Tetragonal CsRbPtCl4Br2 from first principles

This crystal was derived from Rb2RuCl4Br2 (I4/mmm) by replacing 50% of the Rb by Cs in an ordered pattern, then replacing Ru by Pt.

Method
The geometry is from PBEsol (our DFT code, 420 eV cutoff) under symmetry constraints. Single-point runs followed with PBEsol+SOC (VASP). Values from the hybrid HSE06 (our DFT code) and the machine-learned potential PET-OMat-S follow a separate relaxation.

Computing times, on virtual CPUs of a shared AMD EPYC server
Method | k-points | One run
PBEsol (our DFT code) | 6×6×6 | 58 s on 1 CPU
PBEsol+SOC (VASP) | 6×6×6 | not given
r2SCAN (our DFT code) | 6×6×6 | 54 s on 1 CPU
MS-PBEl (VASP) | 6×6×6 | not given
HSEsol (our DFT code) | 6×6×6 | 58 s on 8 CPUs
HSE06 (our DFT code) | 6×6×6 | 55 s on 8 CPUs
HSEsol (VASP) | 3×3×3 | not given
HSE06 (VASP) | 6×6×6 | not given
PET-OMat-S | n/a | under 1 s on 1 CPU
One run is the wall time to compute the 9-atom cell from scratch, at fixed geometry with those k-points, plus any analysis of its bands, orbitals and charges, which differs between methods. HSE06 (VASP) takes its exact exchange from every second k-point along each axis.

The formation energy's elemental references include the Br2 molecule.

Structure
The crystal is tetragonal (I-4m2). Its primitive cell in extended XYZ format, in Å:
9
Lattice="-3.6591 3.6591 4.9796 3.6591 -3.6591 4.9796 3.6591 3.6591 -4.9796" pbc="T T T"
Cl 1.644 1.644 0
Cl 2.015 2.015 4.98
Cl 2.015 -2.015 4.98
Cl -2.015 2.015 4.98
Br 0 0 2.472
Br 0 0 7.488
Cs 0 3.659 2.49
Rb 3.659 0 2.49
Pt 0 0 0

Pt has 2 Br at 2.47 and 4 Cl at 2.32 Å.

Properties
Property | Method and value
Band gap (eV) | PBEsol gives 1.52, HSE06 gives 2.89, PBEsol+SOC gives 1.32
Formation energy (eV/atom) | PBEsol gives −1.288, HSE06 gives −1.323, PET-OMat-S gives −1.360
Volume per atom (Å³) | PBEsol gives 29.63, HSE06 gives 32.27, PET-OMat-S gives 33.04
Bulk modulus (GPa) | PBEsol gives 12, PET-OMat-S gives 8
Harmonic-mean electron mass (m_e) | PBEsol gives 0.627, HSE06 gives 0.727
Shear modulus (GPa) | PBEsol gives 7, PET-OMat-S gives 6

In PBEsol the gap is direct; the valence edge is mainly Br p and Pt d; the conduction edge is mainly Br p and Pt d.

Stability
At 0 K, PBEsol finds no imaginary vibration at the zone centre.